Relaxed structures: Mo4S2Te3Se3

In Mo4S2Te3Se3, every Mo atom was replaced by W or Re. Each began in the structure of Mo4S2Te3Se3, and the atoms and the lattice relaxed within its symmetry.

Mo4S2Te3Se3 (Pm), relaxed in LDA (SIESTA):
{"group": "Pm", "cell": {"a": 5.751, "b": 3.324, "c": 12.996, "beta": 90.73}, "sites": [["Mo", "1a", 0.0832, 0, 0.7398], ["Mo", "1a", 0.4308, 0, 0.2449], ["Mo", "1b", 0.5718, 0.5, 0.7398], ["Mo", "1b", 0.913, 0.5, 0.245], ["S", "1a", 0.4085, 0, 0.6271], ["S", "1b", 0.5845, 0.5, 0.1301], ["Se", "1a", 0.0858, 0, 0.1197], ["Se", "1b", 0.5913, 0.5, 0.3762], ["Se", "1b", 0.9061, 0.5, 0.6136], ["Te", "1a", 0.0947, 0, 0.3897], ["Te", "1a", 0.4162, 0, 0.8892], ["Te", "1b", 0.9141, 0.5, 0.8848]]}

W4S2Te3Se3 (Pm), relaxed in rVV10 (our DFT code):
{"group": "Pm", "cell": {"a": 5.893, "b": 3.406, "c": 13.466, "beta": 90.76}, "sites": [["S", "1a", 0.4088, 0, 0.6289], ["S", "1b", 0.5838, 0.5, 0.1326], ["Se", "1a", 0.086, 0, 0.1238], ["Se", "1b", 0.5913, 0.5, 0.3732], ["Se", "1b", 0.9059, 0.5, 0.617], ["Te", "1a", 0.0944, 0, 0.3866], ["Te", "1a", 0.4163, 0, 0.8854], ["Te", "1b", 0.9144, 0.5, 0.8809], ["W", "1a", 0.0834, 0, 0.7398], ["W", "1a", 0.4311, 0, 0.2458], ["W", "1b", 0.572, 0.5, 0.7402], ["W", "1b", 0.9126, 0.5, 0.2457]]}

W4S2Te3Se3 (Pm), relaxed in LDA (SIESTA):
{"group": "Pm", "cell": {"a": 5.748, "b": 3.324, "c": 12.983, "beta": 90.72}, "sites": [["S", "1a", 0.4091, 0, 0.6263], ["S", "1b", 0.5839, 0.5, 0.1294], ["Se", "1a", 0.0856, 0, 0.1188], ["Se", "1b", 0.5909, 0.5, 0.3771], ["Se", "1b", 0.9063, 0.5, 0.6129], ["Te", "1a", 0.0943, 0, 0.3901], ["Te", "1a", 0.4166, 0, 0.8903], ["Te", "1b", 0.9144, 0.5, 0.8854], ["W", "1a", 0.0843, 0, 0.7399], ["W", "1a", 0.4309, 0, 0.2449], ["W", "1b", 0.5715, 0.5, 0.74], ["W", "1b", 0.9123, 0.5, 0.2449]]}

Re4S2Te3Se3 (Pm), unstable to distortion according to a learned potential, relaxed in rVV10 (our DFT code):
{"group": "Pm", "cell": {"a": 6.133, "b": 3.243, "c": 13.437, "beta": 90.29}, "sites": [["Re", "1a", 0.1325, 0, 0.2628], ["Re", "1a", 0.4768, 0, 0.7523], ["Re", "1b", 0.5229, 0.5, 0.2645], ["Re", "1b", 0.8695, 0.5, 0.7522], ["S", "1a", 0.4152, 0, 0.3852], ["S", "1b", 0.5912, 0.5, 0.8757], ["Se", "1a", 0.1068, 0, 0.8584], ["Se", "1b", 0.5969, 0.5, 0.612], ["Se", "1b", 0.8981, 0.5, 0.3701], ["Te", "1a", 0.1094, 0, 0.6262], ["Te", "1a", 0.3939, 0, 0.1024], ["Te", "1b", 0.8868, 0.5, 0.1383]]}

Re4S2Te3Se3 (Pm), unstable to distortion according to a learned potential, relaxed in LDA (SIESTA):
{"group": "Pm", "cell": {"a": 5.965, "b": 3.162, "c": 13.018, "beta": 90.23}, "sites": [["Re", "1a", 0.1354, 0, 0.2635], ["Re", "1a", 0.4759, 0, 0.7532], ["Re", "1b", 0.5239, 0.5, 0.266], ["Re", "1b", 0.8666, 0.5, 0.7526], ["S", "1a", 0.4162, 0, 0.3887], ["S", "1b", 0.5894, 0.5, 0.8785], ["Se", "1a", 0.1055, 0, 0.8621], ["Se", "1b", 0.5981, 0.5, 0.6063], ["Se", "1b", 0.8988, 0.5, 0.3742], ["Te", "1a", 0.1096, 0, 0.6222], ["Te", "1a", 0.3937, 0, 0.0978], ["Te", "1b", 0.8871, 0.5, 0.1349]]}
